Crystal record: C10H7P3 (P-1)

C10H7P3 was derived from C10H7N3 (P-1) by replacing N by Sb, then replacing Sb by P.

How was it computed?
HSE06+D3: hybrid DFT (VASP), gave the structure
r2SCAN+D3(BJ): meta-GGA DFT (our DFT code), relaxed for itself

Computing times, on virtual CPUs of a shared AMD EPYC server
Method | k-points | One run
HSE06+D3 (VASP) | 2×2×2 | not given
r2SCAN+D3(BJ) (our DFT code) | 3×3×2 | 78 s on 1 CPU
MS0 (VASP) | 3×3×2 | not given
r2SCAN+rVV10 (our DFT code) | 3×3×2 | 32 s on 1 CPU
B3LYP (our DFT code) | 2×2×1 | 52 s on 1 CPU
One run is the wall time to compute the 40-atom cell from scratch, at fixed geometry with those k-points, plus any analysis of its bands, orbitals and charges, which differs between methods. Semilocal runs correct the energies, forces and stresses of HSE06+D3 (VASP) for a coarse k-mesh, and a single run's time leaves them out.

An atom moved by 1.2 Å as the cell relaxed, so its bonds may not be those that it was built with. The cell's proportions changed by 84% as it relaxed. The formation energy's elemental references include diamond-cubic C and orthorhombic P. HSE06+D3 (VASP): In tests on layered crystals, this functional mostly had a layer's own lattice within 1%, but put the layers 2 to 3% too far apart. The HSE06+D3 k-mesh is coarse, which can put its gap about 0.05 eV off.

Where are the atoms?
Triclinic, P-1 (No. 2), with a = 7.145 Å, b = 7.432 Å, c = 10.667 Å, α = 83.6°, β = 74.6°, γ = 72.5°
H 2i (0.657, 0.404, 0.2318), 2i (0.110, 0.486, 0.8744), 2i (0.426, 0.203, 0.3773), 2i (0.434, 0.149, 0.5968), 2i (0.307, 0.752, 0.2684), 2i (0.105, 0.837, 0.1047), 2i (0.265, 0.110, 0.8279)
C 2i (0.052, 0.758, 0.4314), 2i (0.161, 0.213, 0.5302), 2i (0.174, 0.263, 0.2954), 2i (0.264, 0.226, 0.3988), 2i (0.039, 0.700, 0.6881), 2i (0.299, 0.262, 0.1678), 2i (0.272, 0.168, 0.6269), 2i (0.145, 0.775, 0.2981), 2i (0.033, 0.822, 0.2067), 2i (0.178, 0.148, 0.7551)
P 2i (0.208, 0.699, 0.5412), 2i (0.863, 0.333, 0.1671), 2i (0.435, 0.258, 0.0285)

What is known of its stability?
At 0 K, rVV10 in our DFT code finds no imaginary vibration at the zone centre. In r2SCAN+D3(BJ) it is unstable against its elements.

What does the calculation predict?
Property | Method and value
Band gap (eV) | HSE06+D3 gives 2.52, r2SCAN+D3(BJ) gives 1.82
Formation energy (eV/atom) | r2SCAN+D3(BJ) gives 0.148
Volume per atom (Å³) | HSE06+D3 gives 13.01, r2SCAN+D3(BJ) gives 12.34

In HSE06+D3 the gap is indirect; the conduction edge is mainly C p and P p. The machine-learned potential PET-OMat-S+D3(BJ) has no result, as it relaxes the crystal to another structure.